Relaxed structures from a DFT study of interstitial Mg in GaP (F-43m)

They can include metastable forms and reference structures, such as a clean host or a free molecule. Learned potentials proposed many of the starting structures, and made any amorphous part.

A periodic cell (Ga27MgP27), relaxed in DD-RSH-CAM:
55
Lattice="-8.178 0 8.178 0 8.178 8.178 -8.178 8.178 0" pbc="T T T"
Ga -5.333 2.687 2.692
Ga -8.096 5.436 2.727
P -3.943 4.004 4.011
P -9.551 9.527 4.007
P -6.715 6.778 4.122
Ga -5.198 5.361 5.348
Ga -8.207 8.208 5.338
Ga -8.091 2.734 5.444
Ga -10.849 5.437 5.42
Ga -13.592 8.169 5.437
Ga -10.815 10.873 5.468
P -6.806 9.549 6.706
P -6.703 4.128 6.791
P -9.474 6.802 6.808
P -3.948 6.761 6.776
P -12.211 9.522 6.795
P -9.458 12.237 6.822
Mg -6.273 7.117 7.187
Ga -8.23 5.312 8.204
Ga -13.577 5.435 8.159
Ga -16.303 8.155 8.162
Ga -10.862 8.168 8.181
Ga -13.562 10.894 8.171
Ga -8.135 10.882 8.211
Ga -10.827 13.597 8.159
Ga -6.283 9.064 9.099
P -3.997 9.476 9.436
P -9.548 3.985 9.53
P -12.212 6.784 9.524
P -14.929 9.514 9.521
P -12.202 12.257 9.526
P -6.73 12.265 9.544
P -9.467 14.956 9.534
P -6.887 6.688 9.593
P -9.527 9.523 9.554
Ga -2.714 8.129 10.833
Ga -10.822 5.446 10.873
Ga -13.564 8.158 10.895
Ga -8.179 8.176 10.943
Ga -16.287 10.874 10.883
Ga -10.868 10.891 10.9
Ga -13.575 13.587 10.89
P -12.23 14.978 12.245
P -9.499 6.777 12.285
P -12.2 9.515 12.252
P -6.749 9.545 12.257
P -14.943 12.239 12.256
P -9.478 12.25 12.254
Ga -10.839 8.154 13.617
Ga -13.554 10.878 13.585
Ga -16.296 13.602 13.629
P -9.45 9.529 14.956
P -12.212 12.251 14.962
P -14.935 14.973 14.979
Ga -10.862 10.843 16.281

A periodic cell (Ga27MgP27, charge -1, net moment 1 μB), relaxed in DD-RSH-CAM:
55
Lattice="-8.178 0 8.178 0 8.178 8.178 -8.178 8.178 0" pbc="T T T"
Ga -5.318 2.681 2.687
Ga -8.08 5.447 2.721
P -3.919 4 4.001
P -9.525 9.496 4.035
P -6.698 6.775 4.111
Ga -5.192 5.347 5.34
Ga -10.854 5.436 5.436
Ga -13.593 8.179 5.433
Ga -8.169 8.162 5.373
Ga -8.079 2.737 5.47
Ga -10.804 10.864 5.465
P -6.784 9.54 6.72
P -6.716 4.176 6.781
P -9.489 6.798 6.816
P -3.947 6.771 6.764
P -12.22 9.537 6.793
P -9.455 12.238 6.822
Mg -6.269 7.093 7.199
Ga -5.409 2.737 8.14
Ga -10.836 13.603 8.144
Ga -8.251 5.29 8.194
Ga -13.576 5.437 8.165
Ga -16.3 8.161 8.163
Ga -10.867 8.165 8.161
Ga -8.124 10.87 8.199
Ga -6.283 9.05 9.106
P -3.993 9.463 9.445
P -12.213 6.803 9.519
P -14.928 9.533 9.513
P -9.532 9.525 9.549
P -12.208 12.258 9.516
P -6.732 12.254 9.544
P -9.471 14.954 9.526
P -9.57 3.978 9.56
P -6.908 6.675 9.587
Ga -10.88 16.305 10.846
Ga -10.831 5.451 10.876
Ga -13.58 8.153 10.885
Ga -8.174 8.183 10.94
Ga -16.294 10.861 10.898
Ga -10.861 10.905 10.901
Ga -13.582 13.597 10.881
P -12.204 9.515 12.233
P -12.232 14.973 12.248
P -9.5 6.79 12.283
P -6.75 9.56 12.255
P -14.939 12.244 12.254
P -9.462 12.262 12.26
Ga -10.842 8.166 13.614
Ga -13.563 10.867 13.579
Ga -16.296 13.608 13.625
P -9.459 9.536 14.969
P -12.226 12.247 14.962
P -14.93 14.98 14.979
Ga -10.876 10.844 16.295

A periodic cell (Ga27MgP27, charge -2), relaxed in DD-RSH-CAM:
55
Lattice="-8.178 0 8.178 0 8.178 8.178 -8.178 8.178 0" pbc="T T T"
Ga -5.293 2.656 2.675
Ga -8.052 5.43 2.734
Ga -8.144 10.86 2.734
P -3.857 3.982 3.946
P -9.502 9.465 4.046
P -6.644 6.75 4.108
Ga -5.091 5.287 5.331
Ga -10.859 5.448 5.443
Ga -8.156 8.114 5.364
Ga -13.59 8.192 5.43
Ga -10.784 10.856 5.45
Ga -8.036 2.784 5.498
P -6.775 9.491 6.721
P -6.693 4.267 6.778
P -9.504 6.807 6.83
P -3.952 6.802 6.774
P -12.228 9.575 6.777
P -9.443 12.227 6.824
Mg -6.33 6.964 7.162
Ga -5.428 2.77 8.109
Ga -10.876 8.194 8.141
Ga -2.717 10.841 8.142
Ga -10.828 13.612 8.129
Ga -8.361 5.16 8.178
Ga -13.568 5.45 8.163
Ga -16.304 8.184 8.172
Ga -8.097 10.846 8.194
Ga -6.28 8.972 9.091
P -4.005 9.416 9.441
P -12.221 6.836 9.515
P -9.538 9.539 9.544
P -14.937 9.569 9.517
P -6.709 12.243 9.537
P -12.216 12.278 9.503
P -9.448 14.942 9.534
P -9.663 3.968 9.649
P -6.985 6.619 9.56
Ga -5.435 5.427 10.864
Ga -10.842 5.52 10.903
Ga -13.585 8.18 10.894
Ga -8.159 8.199 10.924
Ga -10.862 10.932 10.894
Ga -10.865 16.29 10.852
P -12.194 9.543 12.239
P -12.245 14.971 12.236
P -9.486 6.831 12.301
P -6.743 9.577 12.252
P -14.955 12.247 12.257
P -9.461 12.27 12.273
Ga -10.832 8.202 13.64
Ga -13.581 10.864 13.587
Ga -16.3 13.618 13.631
P -9.441 9.592 14.983
P -12.225 12.245 14.966
P -14.935 15.001 14.985

A periodic cell (Ga27MgP27, charge +1, net moment 1 μB), relaxed in HSE06:
55
Lattice="-8.178 0 8.178 0 8.178 8.178 -8.178 8.178 0" pbc="T T T"
P -3.981 4.025 3.982
P -9.6 9.6 4.036
P -6.799 6.809 4.103
Ga -5.325 5.282 5.321
Ga -8.296 8.275 5.333
Ga -10.896 5.448 5.446
Ga -5.452 0.008 5.453
Ga -8.176 2.744 5.453
Ga -10.904 10.911 5.486
P -6.806 4.133 6.817
P -9.525 6.804 6.837
Mg -6.812 6.788 6.838
P -4.107 6.807 6.806
P -12.271 9.548 6.815
P -6.813 9.527 6.82
P -9.537 12.276 6.819
Ga -8.18 0.01 8.172
Ga -5.451 2.738 8.18
Ga -10.909 8.188 8.184
Ga -8.186 10.911 8.188
Ga -10.909 13.624 8.187
Ga -8.298 5.269 8.324
Ga -5.323 8.29 8.313
P -12.284 6.831 9.531
P -6.817 6.81 9.534
P -9.538 9.541 9.537
P -15.001 9.554 9.531
P -12.26 12.261 9.547
P -6.818 12.282 9.538
P -9.538 14.993 9.536
P -4.021 9.613 9.611
P -9.658 4.022 9.653
Ga -10.913 5.51 10.901
Ga -13.632 8.198 10.898
Ga -8.183 8.199 10.91
Ga -16.326 10.912 10.906
Ga -10.901 10.896 10.904
Ga -5.485 10.921 10.903
Ga -13.616 13.618 10.904
Ga -8.188 13.627 10.91
Ga -10.902 16.313 10.909
P -9.535 6.83 12.275
P -12.269 9.544 12.268
P -6.81 9.553 12.275
P -14.993 12.277 12.269
P -9.546 12.263 12.264
P -12.268 14.99 12.273
Ga -8.178 5.463 13.632
Ga -10.903 8.195 13.626
Ga -13.627 10.906 13.619
P -9.539 9.556 14.996
P -12.273 12.275 14.982
P -14.995 15.004 14.991
Ga -10.912 10.918 16.319
Ga -13.634 13.64 16.347

A periodic cell (Ga27MgP27, charge +1, net moment 1 μB), relaxed in DD-RSH-CAM:
55
Lattice="-8.178 0 8.178 0 8.178 8.178 -8.178 8.178 0" pbc="T T T"
P -3.984 4.024 3.988
P -9.606 9.606 4.031
P -6.801 6.811 4.11
Ga -5.326 5.286 5.321
Ga -8.299 8.282 5.331
Ga -10.896 5.447 5.447
Ga -5.452 0.007 5.454
Ga -8.175 2.74 5.452
Ga -10.905 10.911 5.494
P -6.81 4.134 6.818
P -9.52 6.803 6.836
Mg -6.813 6.794 6.837
P -4.112 6.81 6.807
P -12.271 9.546 6.817
P -6.811 9.524 6.819
P -9.536 12.278 6.822
Ga -8.179 0.008 8.173
Ga -5.451 2.736 8.18
Ga -10.905 8.186 8.183
Ga -8.185 10.906 8.188
Ga -10.911 13.624 8.186
Ga -8.299 5.275 8.325
Ga -5.322 8.295 8.316
P -12.284 6.833 9.529
P -6.818 6.812 9.529
P -9.541 9.542 9.54
P -14.999 9.551 9.532
P -12.261 12.261 9.546
P -6.819 12.282 9.536
P -9.537 14.992 9.535
P -9.654 4.02 9.649
P -4.015 9.617 9.615
Ga -10.912 5.513 10.901
Ga -13.633 8.194 10.9
Ga -8.183 8.197 10.908
Ga -16.32 10.91 10.904
Ga -10.902 10.899 10.906
Ga -5.489 10.92 10.904
Ga -13.618 13.619 10.902
Ga -8.185 13.627 10.91
Ga -10.901 16.309 10.907
P -9.534 6.831 12.275
P -12.269 9.543 12.267
P -6.81 9.55 12.274
P -14.993 12.278 12.27
P -9.543 12.264 12.266
P -12.269 14.99 12.273
Ga -8.178 5.462 13.632
Ga -10.905 8.192 13.626
Ga -13.627 10.904 13.618
P -9.539 9.552 14.994
P -12.274 12.276 14.982
P -14.995 15.005 14.992
Ga -10.91 10.916 16.313
Ga -13.634 13.639 16.348
